Relaxed structures: CuAlO2

In CuAlO2, every Cu atom was replaced by Li or Ag. Each began in the structure of CuAlO2, and the atoms and the lattice relaxed within its symmetry.

LiAlO2 (R-3m), unstable to distortion according to a learned potential, relaxed in PBEsol+D3 (SIESTA):
{"group": "R-3m", "cell": {"a": 2.861, "c": 16.516}, "sites": [["Al", "3b", 0, 0, 0.5], ["Li", "3a", 0, 0, 0], ["O", "6c", 0, 0, 0.1066]]}
